Relaxed structures: Mn2Co2N

In Mn2Co2N, one N atom in 5 was replaced by H, C or O. All runs used one cell of 25 atoms, in which the atoms and the lattice relaxed.

H substituting for N in Mn2Co2N (Cmmm), 1 in 5, spin-polarized, relaxed in PBEsol:
{"group": "C2/m", "cell": {"a": 12.345, "b": 6.347, "c": 6.257, "beta": 91.01}, "sites": [["Co", "4h", 0, 0.2247, 0.5], ["Co", "8j", 0.099, 0.2913, 0.1046], ["Co", "8j", 0.1991, 0.2096, 0.6989], ["H", "2d", 0, 0.5, 0.5], ["Mn", "4i", 0.047, 0, 0.8106], ["Mn", "4i", 0.0539, 0.5, 0.7928], ["Mn", "4i", 0.1491, 0.5, 0.4107], ["Mn", "4i", 0.1515, 0, 0.3886], ["Mn", "4i", 0.2465, 0, 0.0112], ["N", "4i", 0.0999, 0, 0.0995], ["N", "4i", 0.1985, 0.5, 0.6979]]}

C substituting for N in Mn2Co2N (Cmmm), 1 in 5, spin-polarized, relaxed in PBEsol:
{"group": "C2/m", "cell": {"a": 12.369, "b": 6.402, "c": 6.261, "beta": 90.93}, "sites": [["C", "2d", 0, 0.5, 0.5], ["Co", "4h", 0, 0.2096, 0.5], ["Co", "8j", 0.0998, 0.2896, 0.1022], ["Co", "8j", 0.1996, 0.2103, 0.7003], ["Mn", "4i", 0.0472, 0, 0.8111], ["Mn", "4i", 0.0538, 0.5, 0.7901], ["Mn", "4i", 0.1481, 0.5, 0.413], ["Mn", "4i", 0.1524, 0, 0.3893], ["Mn", "4i", 0.2471, 0, 0.0102], ["N", "4i", 0.1001, 0, 0.1003], ["N", "4i", 0.1999, 0.5, 0.7002]]}

O substituting for N in Mn2Co2N (Cmmm), 1 in 5, spin-polarized, relaxed in PBEsol:
{"group": "C2/m", "cell": {"a": 12.417, "b": 6.376, "c": 6.311, "beta": 91.28}, "sites": [["Co", "4h", 0, 0.2038, 0.5], ["Co", "8j", 0.1004, 0.2907, 0.1005], ["Co", "8j", 0.1991, 0.2096, 0.7001], ["Mn", "4i", 0.0472, 0, 0.8127], ["Mn", "4i", 0.0533, 0.5, 0.7979], ["Mn", "4i", 0.1517, 0.5, 0.4062], ["Mn", "4i", 0.1532, 0, 0.3875], ["Mn", "4i", 0.2467, 0, 0.0118], ["N", "4i", 0.1001, 0, 0.1009], ["N", "4i", 0.1989, 0.5, 0.6993], ["O", "2d", 0, 0.5, 0.5]]}
